Relaxed structures: GeSi2N4

In GeSi2N4, one Si atom in 8 (site 1 of 2) was replaced by B, Ga or Bi. All runs used one cell of 28 atoms, in which the atoms and the lattice relaxed.

B substituting for Si (site 1 of 2) in GeSi2N4 (P21/m), 1 in 8, spin-polarized, relaxed in PBEsol (VASP):
28
Lattice="0 -5.8765 0 7.7285 0 -0.0366 3.8325 -2.9382 6.6471" pbc="T T T"
N 5.255 -5.142 0.247
N 5.274 -2.204 0.272
Si 5.242 -3.675 1.181
Si 5.242 -0.732 1.181
Ge 2.217 -3.663 1.462
Ge 2.217 -0.745 1.462
N 1.282 -5.142 2.005
N 1.299 -2.204 2.005
N 3.89 -6.593 2.248
N 6.651 -6.61 2.194
N 3.89 -3.69 2.248
N 6.651 -3.673 2.194
Si 7.431 -5.142 2.711
Si 7.455 -2.204 2.655
Si 4.145 -6.579 3.97
Si 4.145 -3.705 3.97
N 4.904 -2.204 4.428
N 7.685 -2.204 4.368
N 4.998 -5.142 4.483
N 7.558 -5.142 4.452
N 10.275 -6.587 4.616
N 10.275 -3.697 4.616
Ge 9.377 -8.08 5.074
Ge 9.283 -5.142 5.094
Si 6.314 -8.08 5.439
B 6.285 -5.142 5.409
N 6.307 -6.528 6.282
N 6.307 -3.756 6.282

Ga substituting for Si (site 1 of 2) in GeSi2N4 (P21/m), 1 in 8, spin-polarized, relaxed in PBEsol (VASP):
28
Lattice="0 -5.9715 0 7.8029 0 -0.0415 3.8657 -2.9858 6.7818" pbc="T T T"
N 5.354 -2.239 0.246
N 5.352 -5.225 0.27
Si 5.312 -3.726 1.193
Si 5.312 -0.753 1.193
Ge 2.23 -3.742 1.557
Ge 2.23 -0.737 1.557
N 1.323 -5.225 2.085
N 1.306 -2.239 2.065
N 6.728 -6.718 2.234
N 6.728 -3.732 2.234
N 3.936 -6.754 2.257
N 3.936 -3.696 2.257
Si 7.541 -5.225 2.721
Si 7.522 -2.239 2.735
Si 4.135 -6.726 3.984
Si 4.135 -3.725 3.984
N 4.854 -5.225 4.408
N 7.822 -5.225 4.414
N 4.947 -2.239 4.478
N 7.708 -2.239 4.483
N 10.366 -6.741 4.693
N 10.366 -3.709 4.693
Ge 9.421 -8.211 5.201
Ge 9.476 -5.225 5.176
Si 6.315 -8.211 5.579
Ga 6.343 -5.225 5.572
N 6.331 -6.81 6.547
N 6.331 -3.64 6.547

Bi substituting for Si (site 1 of 2) in GeSi2N4 (P21/m), 1 in 8, relaxed in PBEsol (VASP):
28
Lattice="0 -6.0851 0 7.79 0 -0.1044 3.8051 -3.0426 6.8592" pbc="T T T"
N 5.344 -5.324 0.221
N 5.327 -2.282 0.162
Si 5.306 -3.8 1.146
Si 5.306 -0.764 1.146
Ge 2.169 -6.82 1.648
Ge 2.169 -3.829 1.648
N 3.916 -6.892 2.203
N 6.712 -6.85 2.205
N 1.334 -5.324 2.208
N 3.916 -3.757 2.203
N 6.712 -3.799 2.205
N 1.285 -2.282 2.168
Si 7.509 -5.324 2.672
Si 7.464 -2.282 2.782
Si 4.123 -6.869 3.934
Si 4.123 -3.78 3.934
N 4.821 -5.324 4.306
N 7.958 -5.324 4.307
N 4.953 -2.282 4.376
N 7.634 -2.282 4.56
N 10.395 -6.894 4.703
N 10.395 -3.755 4.703
Ge 9.401 -8.367 5.213
Ge 9.566 -5.324 5.151
Si 6.193 -8.367 5.607
Bi 6.428 -5.324 5.736
N 5.936 -7.117 6.71
N 5.936 -3.532 6.71
